Computed properties of Sn3Ge3S2Te4 (Pm)

The starting structure is that of GeTe (R3m), with 1/2 of the Ge replaced by Sn and 1/3 of the Te replaced by S in one ordered arrangement.

Structure relaxed by PBEsol in the program VASP. Also run on that structure: the hybrid HSE06 (VASP) and r2SCAN (GPAW). Relaxed separately: the machine-learned potential MACE-MPA-0.

Computing times, on virtual CPUs of a shared AMD EPYC server
Method | k-points | One run
PBEsol (VASP) | 4×8×3 | not given
r2SCAN (GPAW) | 4×8×3 | 13 min on 8 CPUs
MS-PBEl (VASP) | 4×8×3 | not given
HSE06 (VASP) | 3×4×2 | not given
MACE-MPA-0 | n/a | under 1 s on 1 CPU
One run is the wall time to compute the 12-atom cell from scratch, at fixed geometry with those k-points, plus any analysis of its bands, orbitals and charges, which differs between methods.

Spin-orbit coupling is left out of the properties listed below, though the crystal holds Te. The formation energy's elemental references include the S8 molecule.

Method | Band gap (eV) | Formation energy (eV/atom) | Volume per atom (Å³)
PBEsol | 0.04 | −0.204 | 26.71
HSE06 | 0.29 | n/a | n/a
MACE-MPA-0 | n/a | −0.214 | 28.80
r2SCAN | 0.20 | n/a | n/a

At 0 K, MACE-MPA-0 finds it unstable against strain.

The crystal is monoclinic (Pm). Its primitive cell in extended XYZ format, in Å:
12
Lattice="7.3918 0 0.1295 0 4.1793 0 -0.2787 0 10.3705" pbc="T T T"
S 2.677 0 1.535
S 3.914 2.09 5.359
Ge 3.536 2.09 0.218
Ge 1.076 2.09 3.441
Ge 5.791 2.09 6.983
Sn 0.253 0 0.031
Sn 4.642 0 3.559
Sn 2.533 0 6.749
Te 0.008 0 5.021
Te 4.895 0 8.745
Te 6.251 2.09 1.903
Te 1.245 2.09 8.542